Mo6Co8Ni8Ge7 (Fm-3m)

The starting structure is that of Ta6Ni16Ge7 (Fm-3m), with the Ni on one of its sites replaced by Co, and Ta replaced by Mo.

Method
VASP relaxed the atoms and the lattice in PBE, with PBE PAW potentials (Co, Ni_pv, Ge_d, Mo_pv), a 520 eV cutoff, Gaussian smearing of 0.1 eV and 4×4×4 k-points along the computed cell's own vectors. The spins are collinear and spin–orbit coupling is left out, so no moment has an orbital part. An atom's moment is the part within a sphere round it, so the atoms' moments needn't add up to the cell's. In a test, such moments on V to Ni lay typically 0.2 to 0.4 μB from measured ordered moments. In a test, a search of spin orders like the one below ended with antiparallel spins for three in four known antiferromagnets, and with parallel ones for seven in eight ferromagnets.

Computing times, on virtual CPUs of a shared Intel Xeon server
Method | k-points | Work | Runs | Total CPU time
PBE (VASP) | 4×4×4 | 1 cell of 29 atoms, relaxed | 4 | 4.9 h
A total includes any relaxation, mostly from another method's geometry, and further runs for band edges, spin states, other properties or references, whose cells and meshes can differ.

The PBE formation energy is against the pure elements, each relaxed by the same method, and has no fitted corrections. In a test on known compounds, such values lay typically 0.05 eV per atom from measured enthalpies, and over 0.18 in one case of ten. It doesn't show whether the crystal is stable against other compounds.

Structure
The crystal is cubic, Fm-3m (No. 225), with a = 11.336 Å. These and the sites are of the conventional cell, and the computed one has 29 atoms.

Element | Site | Position | Spin moment in PBE (μB)
Co | 32f | 0.1705, 0.1705, 0.1705 | 0.51
Ni | 32f | 0.1182, 0.1182, 0.3818 | 0.09
Ge | 24d | 0, 1/4, 1/4 | −0.01
Ge | 4b | 0, 0, 1/2 | −0.01
Mo | 24e | 0, 0, 0.1718 | 0.14

Results
Net spin moment of the 29-atom cell: PBE gives 5.54 μB
Formation energy: PBE gives −0.121 eV/atom
Volume: PBE gives 12.56 Å³ per atom

In PBE the state given has parallel spins, and no gap or one of under 0.1 eV. Its spins started with sizes of 2.5 μB on Co and 1.5 μB on Ni. The crystal was first relaxed from a start with parallel spins, and two other patterns of signs were then tried at that geometry. The first state is the one given. The nearest other had no atom with a moment of 0.1 μB or more, with a net moment of 0.00 μB for this cell, and lay 6 meV per atom of Co above it. So small a difference leaves the true order open. The relaxation kept the symmetry of the atoms and their starting spins. Any distortions of under 0.02 Å were then averaged out.